Monoclinic LiCoHf2F11 from first principles

The starting structure is that of NaCuZr2F11 (P-1), with Cu replaced by Co, Na replaced by Li, and Zr replaced by Hf.

VASP relaxed the atoms and the lattice in PBE+U, with PBE PAW potentials (Li_sv, F, Co, Hf_pv), a 520 eV cutoff, Gaussian smearing of 0.05 eV, U = 3.32 eV on Co d and 5×5×5 k-points along the computed cell's own vectors. r2SCAN was run once at that geometry, with no U, from the same starting spins. The spins are collinear and spin–orbit coupling is left out, so no moment has an orbital part. An atom's moment is the part within a sphere round it, so the atoms' moments needn't add up to the cell's. In a test, such moments on V to Ni lay typically 0.2 to 0.4 μB from measured ordered moments.

Computing times, on virtual CPUs of a shared server
Method | k-points | Work | Runs | Total CPU time
PBE+U (VASP) | 5×5×5 | 1 cell of 15 atoms, relaxed | 2 | 55 min
r2SCAN (VASP) | 5×5×5 | 1 cell of 15 atoms, fixed geometry | 1 | 1.8 h
A total includes any relaxation, mostly from another method's geometry, and further runs for band edges, spin states, other properties or references, whose cells and meshes can differ.

The PBE+U formation energy is against the pure elements, each relaxed by the same method but with no U on Co. It includes the fitted corrections of Wang et al. (2021) that the Materials Project uses: −0.462 eV for each F and −1.638 eV for each Co. In a test on known compounds, such values lay typically 0.05 eV per atom from measured enthalpies, and over 0.18 in one case of ten. It doesn't show whether the crystal is stable against other compounds.

The crystal is monoclinic (C2/m). Its 15-atom cell in fractional coordinates:
a, b, c = 5.551, 5.551, 7.774 Å; α, β, γ = 110.51°, 99.25°, 106.51°
Li 0 0 0
F 0.2434 0.8584 0.1019
F 0.2032 0.9037 0.6989
F 0.7952 0.4956 0.6989
F 0.7566 0.1416 0.8981
F 0.3252 0.3252 0
F 0.7968 0.0963 0.3011
F 0.7448 0.6127 0.3575
F 0.2552 0.3873 0.6425
F 0.2048 0.5044 0.3011
F 0.5 0 0.5
F 0.6748 0.6748 0
Co 0 0.5 0.5
Hf 0.5081 0.2635 0.7716
Hf 0.4919 0.7365 0.2284

Spin moments in μB, in the same order of atoms:
PBE+U: 0.00 0.00 0.02 0.02 0.00 0.00 0.02 0.02 0.02 0.02 0.00 0.00 2.82 0.01 0.01
r2SCAN: 0.00 0.00 0.03 0.03 0.00 0.00 0.03 0.03 0.03 0.03 0.00 0.00 2.79 0.01 0.01

Property | Method and value
Net spin moment of the 15-atom cell | PBE+U gives 3.00 μB, r2SCAN gives 3.00 μB
Formation energy | PBE+U gives −3.709 eV/atom
Volume | PBE+U gives 13.73 Å³ per atom

In PBE+U the state given has parallel spins, and a gap at the computed k-points. Its spins started with sizes of 4 μB on Co. The crystal was relaxed from a start with parallel spins. No other order was tried, so the true one is left open. The relaxation kept the symmetry of the atoms and their starting spins. Any distortions of under 0.02 Å were then averaged out. The crystal started in the space group P-1 and ended in C2/m.